Relaxed structures: W3MoS6Se2

Sheets with different numbers of (100) layers were taken from layered W3MoS6Se2, stacked as in the bulk. Indices refer to the conventional cell of the ordered crystal (Cm). Each sheet stands free in vacuum, and its atoms and in-plane lattice relaxed.

W3MoS6Se2 (Cm), relaxed in PBE+D3(BJ) (VASP):
{"group": "Cm", "cell": {"a": 12.373, "b": 3.187, "c": 11.033, "beta": 98.41}, "sites": [["Mo", "2a", 0.4988, 0, 0.2491], ["S", "2a", 0.1256, 0.5, 0.104], ["S", "2a", 0.1262, 0.5, 0.6035], ["S", "2a", 0.3702, 0, 0.5621], ["S", "2a", 0.3703, 0, 0.0627], ["S", "2a", 0.3729, 0.5, 0.812], ["S", "2a", 0.3732, 0.5, 0.3125], ["Se", "2a", 0.1397, 0, 0.3562], ["Se", "2a", 0.14, 0, 0.8566], ["W", "2a", 0.498, 0.5, 0.0011], ["W", "2a", 0.4983, 0.5, 0.5005], ["W", "2a", 0.4989, 0, 0.7483]]}

A sheet of W3MoS6Se2 (Cm), 1 layer, relaxed in PBE+D3(BJ) (VASP):
12
Lattice="3.1883 0 0 0 11.0374 0 0 0 16.303" pbc="T T F"
Se 1.594 0.933 6.495
Se 1.594 6.453 6.498
S 0 3.697 6.67
S 0 9.21 6.675
W 0 1.869 8.23
W 1.594 4.605 8.232
Mo 0 7.379 8.229
W 1.594 10.117 8.233
S 1.594 0.934 9.777
S 0 3.698 9.806
S 1.594 6.449 9.772
S 0 9.21 9.803

A sheet of W3MoS6Se2 (Cm), 2 layers, relaxed in PBE+D3(BJ) (VASP):
24
Lattice="3.1875 0 0 0 11.0345 0 0 0 22.4237" pbc="T T F"
Se 1.594 0.93 6.479
Se 1.594 6.449 6.485
S 0 3.698 6.658
S 0 9.208 6.664
W 0 1.868 8.212
W 1.594 4.603 8.223
Mo 0 7.376 8.213
W 1.594 10.114 8.224
S 1.594 0.939 9.756
S 0 3.69 9.792
S 1.594 6.452 9.754
S 0 9.202 9.79
Se 0 0.028 12.636
Se 0 5.548 12.638
S 1.594 2.79 12.802
S 1.594 8.302 12.808
W 1.594 0.965 14.366
W 0 3.698 14.364
Mo 1.594 6.473 14.364
W 0 9.208 14.367
S 0 0.029 15.912
S 1.594 2.794 15.939
S 0 5.541 15.905
S 1.594 8.303 15.937
